Crystal record: RbKPb2As2 (P3m1)

The starting structure is a calculated one from the Open Quantum Materials Database.

How was it computed?
The geometry is from HSE06 (our DFT code, 420 eV cutoff) under symmetry constraints. Single-point runs followed with LDA+SOC (VASP). Values from r2SCAN (our DFT code) and r2SCAN+SOC (our DFT code) follow a separate relaxation.

Computing times, on virtual CPUs of a shared AMD EPYC server
Method | k-points | One run
HSE06 (our DFT code) | 7×7×2 | 82 s on 2 CPUs
r2SCAN (our DFT code) | 7×7×2 | 37 s on 1 CPU
LDA+SOC (VASP) | 7×7×2 | not given
MGGAC (VASP) | 7×7×2 | not given
r2SCAN+SOC (our DFT code) | 7×7×2 | 51 s on 1 CPU
M06-SX (VASP) | 4×4×1 | not given
One run is the wall time to compute the 6-atom cell from scratch, at fixed geometry with those k-points, plus any analysis of its bands, orbitals and charges, which differs between methods.

Where are the atoms?
The crystal is trigonal (P3m1). Its primitive cell in extended XYZ format, in Å:
6
Lattice="4.3074 0 0 -2.1537 3.7303 0 0 0 12.9541" pbc="T T T"
K 0 2.487 6.471
As 0 0 4.343
As 0 2.487 10.65
Rb 0 0 12.938
Pb 2.154 1.243 3.001
Pb 2.154 1.243 9.312

What does the calculation predict?
Property | Method and value
Band gap (eV) | HSE06 gives 0.62, r2SCAN gives 0.56, r2SCAN+SOC gives 0.35, LDA+SOC gives 0.26
Formation energy (eV/atom) | HSE06 gives −0.387, r2SCAN gives −0.479, r2SCAN+SOC gives −0.460
Volume per atom (Å³) | HSE06 gives 34.69, r2SCAN gives 34.46, r2SCAN+SOC gives 34.27
Harmonic-mean electron mass (m_e) | HSE06 gives 0.226, r2SCAN gives 0.338, r2SCAN+SOC gives 0.307
Harmonic-mean hole mass (m_e) | HSE06 gives 0.39, r2SCAN gives 0.41, r2SCAN+SOC gives 0.25

In HSE06 the gap is indirect. PBEsol in our DFT code disagrees on the harmonic-mean electron mass, giving 0.563 m_e.

What is known of its stability?
At 0 K, PBEsol in our DFT code finds no imaginary vibration at the zone centre.